Relaxed structures: Sc4CNO2

In Sc4CNO2, every Sc atom was replaced by Y or Lu. Each began in the structure of Sc4CNO2, and the atoms and the lattice relaxed within its symmetry.

Lu4CNO2 (I4/mmm), relaxed in PBEsol:
{"group": "I4/mmm", "cell": {"a": 4.717, "c": 9.385}, "sites": [["C", "2a", 0, 0, 0], ["Lu", "4c", 0, 0.5, 0], ["Lu", "4e", 0, 0, 0.2509], ["N", "2b", 0, 0, 0.5], ["O", "4d", 0, 0.5, 0.25]]}

Y4CNO2 (I4/mmm), held on the lattice of Sc4CNO2, relaxed in r2SCAN:
{"group": "I4/mmm", "cell": {"a": 4.522, "c": 8.971}, "sites": [["C", "2a", 0, 0, 0], ["N", "2b", 0, 0, 0.5], ["O", "4d", 0, 0.5, 0.25], ["Y", "4c", 0, 0.5, 0], ["Y", "4e", 0, 0, 0.2526]]}

Y4CNO2 (I4/mmm), held on the lattice of Sc4CNO2, relaxed in PBEsol:
{"group": "I4/mmm", "cell": {"a": 4.486, "c": 8.91}, "sites": [["C", "2a", 0, 0, 0], ["N", "2b", 0, 0, 0.5], ["O", "4d", 0, 0.5, 0.25], ["Y", "4c", 0, 0.5, 0], ["Y", "4e", 0, 0, 0.2531]]}
